Relaxed structures: Ti2N

In Ti2N, one N atom in 10 was replaced by H or C. All runs used one cell of 30 atoms, in which the atoms and the lattice relaxed.

H substituting for N in Ti2N (I41/amd), 1 in 10, relaxed in PBE (Quantum ESPRESSO):
{"group": "I-4", "cell": {"a": 9.264, "c": 8.831}, "sites": [["H", "2a", 0, 0, 0], ["N", "2c", 0, 0.5, 0.25], ["N", "8g", 0.0991, 0.7999, 0.7513], ["N", "8g", 0.1001, 0.3003, 0.4995], ["Ti", "4e", 0, 0, 0.2425], ["Ti", "4f", 0, 0.5, 0.0176], ["Ti", "8g", 0.0948, 0.2966, 0.2657], ["Ti", "8g", 0.0998, 0.8001, 0.9847], ["Ti", "8g", 0.1002, 0.7995, 0.5182], ["Ti", "8g", 0.1023, 0.2988, 0.7322]]}
